Relaxed structures: TiPt9Pd2

In TiPt9Pd2, one Pd atom in 4 was replaced by Ni or Ag. All runs used one cell of 24 atoms, in which the atoms and the lattice relaxed.

TiPt9Pd2 (P4/mmm), relaxed in r2SCAN:
{"group": "P4/mmm", "cell": {"a": 3.92, "c": 11.811}, "sites": [["Pd", "2g", 0, 0, 0.3338], ["Pt", "1c", 0.5, 0.5, 0], ["Pt", "2e", 0, 0.5, 0.5], ["Pt", "2h", 0.5, 0.5, 0.3297], ["Pt", "4i", 0, 0.5, 0.1609], ["Ti", "1a", 0, 0, 0]]}

TiPt9Pd2 (P4/mmm), relaxed in PBEsol:
{"group": "P4/mmm", "cell": {"a": 3.895, "c": 11.741}, "sites": [["Pd", "2g", 0, 0, 0.3341], ["Pt", "1c", 0.5, 0.5, 0], ["Pt", "2e", 0, 0.5, 0.5], ["Pt", "2h", 0.5, 0.5, 0.3302], ["Pt", "4i", 0, 0.5, 0.1615], ["Ti", "1a", 0, 0, 0]]}

TiPt9Pd2 (P4/mmm), relaxed in r2SCAN+rVV10:
{"group": "P4/mmm", "cell": {"a": 3.905, "c": 11.764}, "sites": [["Pd", "2g", 0, 0, 0.3338], ["Pt", "1c", 0.5, 0.5, 0], ["Pt", "2e", 0, 0.5, 0.5], ["Pt", "2h", 0.5, 0.5, 0.3299], ["Pt", "4i", 0, 0.5, 0.1612], ["Ti", "1a", 0, 0, 0]]}

TiPt9Pd2 (P4/mmm), relaxed in HSE06:
{"group": "P4/mmm", "cell": {"a": 3.908, "c": 11.774}, "sites": [["Pd", "2g", 0, 0, 0.3329], ["Pt", "1c", 0.5, 0.5, 0], ["Pt", "2e", 0, 0.5, 0.5], ["Pt", "2h", 0.5, 0.5, 0.3287], ["Pt", "4i", 0, 0.5, 0.1602], ["Ti", "1a", 0, 0, 0]]}

TiPt9Pd2 (P4/mmm), relaxed in HSEsol:
{"group": "P4/mmm", "cell": {"a": 3.876, "c": 11.68}, "sites": [["Pd", "2g", 0, 0, 0.3331], ["Pt", "1c", 0.5, 0.5, 0], ["Pt", "2e", 0, 0.5, 0.5], ["Pt", "2h", 0.5, 0.5, 0.3291], ["Pt", "4i", 0, 0.5, 0.1606], ["Ti", "1a", 0, 0, 0]]}

Ni substituting for Pd in TiPt9Pd2 (P4/mmm), 1 in 4, spin-polarized, relaxed in r2SCAN:
{"group": "I4mm", "cell": {"a": 5.533, "c": 23.498}, "sites": [["Ni", "2a", 0, 0, 0.1692], ["Pd", "2a", 0, 0, 0.3325], ["Pd", "2a", 0, 0, 0.6671], ["Pd", "2a", 0, 0, 0.8316], ["Pt", "4b", 0, 0.5, 0.0007], ["Pt", "4b", 0, 0.5, 0.1649], ["Pt", "4b", 0, 0.5, 0.3342], ["Pt", "8c", 0.2473, 0.2473, 0.2483], ["Pt", "8c", 0.2481, 0.2481, 0.082], ["Pt", "8c", 0.2499, 0.2499, 0.9195], ["Ti", "2a", 0, 0, 0.0005], ["Ti", "2a", 0, 0, 0.4998]]}

Ni substituting for Pd in TiPt9Pd2 (P4/mmm), 1 in 4, spin-polarized, relaxed in PBEsol:
{"group": "I4mm", "cell": {"a": 5.497, "c": 23.364}, "sites": [["Ni", "2a", 0, 0, 0.1683], ["Pd", "2a", 0, 0, 0.3326], ["Pd", "2a", 0, 0, 0.6671], ["Pd", "2a", 0, 0, 0.8317], ["Pt", "4b", 0, 0.5, 0.0007], ["Pt", "4b", 0, 0.5, 0.1652], ["Pt", "4b", 0, 0.5, 0.3341], ["Pt", "8c", 0.2474, 0.2474, 0.2484], ["Pt", "8c", 0.248, 0.248, 0.0823], ["Pt", "8c", 0.2499, 0.2499, 0.9193], ["Ti", "2a", 0, 0, 0.0004], ["Ti", "2a", 0, 0, 0.5003]]}

Ni substituting for Pd in TiPt9Pd2 (P4/mmm), 1 in 4, spin-polarized, relaxed in r2SCAN+rVV10:
{"group": "I4mm", "cell": {"a": 5.511, "c": 23.411}, "sites": [["Ni", "2a", 0, 0, 0.169], ["Pd", "2a", 0, 0, 0.3326], ["Pd", "2a", 0, 0, 0.6671], ["Pd", "2a", 0, 0, 0.8317], ["Pt", "4b", 0, 0.5, 0.0007], ["Pt", "4b", 0, 0.5, 0.165], ["Pt", "4b", 0, 0.5, 0.3342], ["Pt", "8c", 0.2474, 0.2474, 0.2483], ["Pt", "8c", 0.2481, 0.2481, 0.0822], ["Pt", "8c", 0.2499, 0.2499, 0.9194], ["Ti", "2a", 0, 0, 0.0005], ["Ti", "2a", 0, 0, 0.4999]]}

Ag substituting for Pd in TiPt9Pd2 (P4/mmm), 1 in 4, relaxed in r2SCAN:
{"group": "I4mm", "cell": {"a": 5.558, "c": 23.618}, "sites": [["Ag", "2a", 0, 0, 0.1665], ["Pd", "2a", 0, 0, 0.3326], ["Pd", "2a", 0, 0, 0.6673], ["Pd", "2a", 0, 0, 0.8341], ["Pt", "4b", 0, 0.5, 0.1649], ["Pt", "4b", 0, 0.5, 0.3352], ["Pt", "4b", 0, 0.5, 0.4997], ["Pt", "8c", 0.2487, 0.2487, 0.7504], ["Pt", "8c", 0.2487, 0.2487, 0.58], ["Pt", "8c", 0.2499, 0.2499, 0.4195], ["Ti", "2a", 0, 0, 0.0005], ["Ti", "2a", 0, 0, 0.4995]]}

Ag substituting for Pd in TiPt9Pd2 (P4/mmm), 1 in 4, relaxed in PBEsol:
{"group": "I4mm", "cell": {"a": 5.522, "c": 23.477}, "sites": [["Ag", "2a", 0, 0, 0.1665], ["Pd", "2a", 0, 0, 0.3326], ["Pd", "2a", 0, 0, 0.6673], ["Pd", "2a", 0, 0, 0.8339], ["Pt", "4b", 0, 0.5, 0.1652], ["Pt", "4b", 0, 0.5, 0.335], ["Pt", "4b", 0, 0.5, 0.4997], ["Pt", "8c", 0.2488, 0.2488, 0.7504], ["Pt", "8c", 0.2488, 0.2488, 0.5803], ["Pt", "8c", 0.2499, 0.2499, 0.4192], ["Ti", "2a", 0, 0, 0.0004], ["Ti", "2a", 0, 0, 0.4996]]}

Ag substituting for Pd in TiPt9Pd2 (P4/mmm), 1 in 4, relaxed in r2SCAN+rVV10:
{"group": "I4mm", "cell": {"a": 5.537, "c": 23.522}, "sites": [["Ag", "2a", 0, 0, 0.1665], ["Pd", "2a", 0, 0, 0.3326], ["Pd", "2a", 0, 0, 0.6673], ["Pd", "2a", 0, 0, 0.834], ["Pt", "4b", 0, 0.5, 0.165], ["Pt", "4b", 0, 0.5, 0.3351], ["Pt", "4b", 0, 0.5, 0.4997], ["Pt", "8c", 0.2488, 0.2488, 0.7504], ["Pt", "8c", 0.2488, 0.2488, 0.5802], ["Pt", "8c", 0.2499, 0.2499, 0.4194], ["Ti", "2a", 0, 0, 0.0005], ["Ti", "2a", 0, 0, 0.4995]]}

Ag substituting for Pd in TiPt9Pd2 (P4/mmm), 1 in 4, relaxed in HSE06:
{"group": "I4mm", "cell": {"a": 5.546, "c": 23.519}, "sites": [["Ag", "2a", 0, 0, 0.1664], ["Pd", "2a", 0, 0, 0.3329], ["Pd", "2a", 0, 0, 0.6669], ["Pd", "2a", 0, 0, 0.8344], ["Pt", "4b", 0, 0.5, 0.1644], ["Pt", "4b", 0, 0.5, 0.3357], ["Pt", "4b", 0, 0.5, 0.4997], ["Pt", "8c", 0.2485, 0.2485, 0.7504], ["Pt", "8c", 0.2488, 0.2488, 0.5797], ["Pt", "8c", 0.2498, 0.2498, 0.4199], ["Ti", "2a", 0, 0, 0.0006], ["Ti", "2a", 0, 0, 0.4994]]}

Ag substituting for Pd in TiPt9Pd2 (P4/mmm), 1 in 4, relaxed in HSEsol:
{"group": "I4mm", "cell": {"a": 5.5, "c": 23.329}, "sites": [["Ag", "2a", 0, 0, 0.1664], ["Pd", "2a", 0, 0, 0.3328], ["Pd", "2a", 0, 0, 0.667], ["Pd", "2a", 0, 0, 0.8342], ["Pt", "4b", 0, 0.5, 0.1646], ["Pt", "4b", 0, 0.5, 0.3355], ["Pt", "4b", 0, 0.5, 0.4997], ["Pt", "8c", 0.2487, 0.2487, 0.7504], ["Pt", "8c", 0.2488, 0.2488, 0.58], ["Pt", "8c", 0.2498, 0.2498, 0.4196], ["Ti", "2a", 0, 0, 0.0005], ["Ti", "2a", 0, 0, 0.4995]]}
